Relaxed structures: RuCoSi4

In RuCoSi4 at 1.5 GPa, every Ru atom was replaced by Ni, Mo or Ir. Each began in the structure of RuCoSi4, and the atoms and the lattice relaxed at 1.5 GPa within its symmetry.

NiCoSi4 (R-3m), at 1.5 GPa, relaxed in r2SCAN (VASP):
{"group": "R-3m", "cell": {"a": 3.757, "c": 18.452}, "sites": [["Co", "3a", 0, 0, 0], ["Ni", "3b", 0, 0, 0.5], ["Si", "6c", 0, 0, 0.123], ["Si", "6c", 0, 0, 0.3733]]}

NiCoSi4 (R-3m), at 1.5 GPa, relaxed in PBEsol (VASP):
{"group": "R-3m", "cell": {"a": 3.76, "c": 18.457}, "sites": [["Co", "3a", 0, 0, 0], ["Ni", "3b", 0, 0, 0.5], ["Si", "6c", 0, 0, 0.123], ["Si", "6c", 0, 0, 0.3732]]}

MoCoSi4 (R-3m), at 1.5 GPa, relaxed in r2SCAN (VASP):
{"group": "R-3m", "cell": {"a": 3.615, "c": 22.192}, "sites": [["Co", "3a", 0, 0, 0], ["Mo", "3b", 0, 0, 0.5], ["Si", "6c", 0, 0, 0.1003], ["Si", "6c", 0, 0, 0.3743]]}

MoCoSi4 (R-3m), at 1.5 GPa, relaxed in PBEsol (VASP):
{"group": "R-3m", "cell": {"a": 3.606, "c": 22.149}, "sites": [["Co", "3a", 0, 0, 0], ["Mo", "3b", 0, 0, 0.5], ["Si", "6c", 0, 0, 0.101], ["Si", "6c", 0, 0, 0.3744]]}

IrCoSi4 (R-3m), at 1.5 GPa, relaxed in r2SCAN (VASP):
{"group": "R-3m", "cell": {"a": 3.844, "c": 19.317}, "sites": [["Co", "3a", 0, 0, 0], ["Ir", "3b", 0, 0, 0.5], ["Si", "6c", 0, 0, 0.1163], ["Si", "6c", 0, 0, 0.3708]]}

IrCoSi4 (R-3m), at 1.5 GPa, relaxed in PBEsol (VASP):
{"group": "R-3m", "cell": {"a": 3.841, "c": 19.353}, "sites": [["Co", "3a", 0, 0, 0], ["Ir", "3b", 0, 0, 0.5], ["Si", "6c", 0, 0, 0.1163], ["Si", "6c", 0, 0, 0.3708]]}
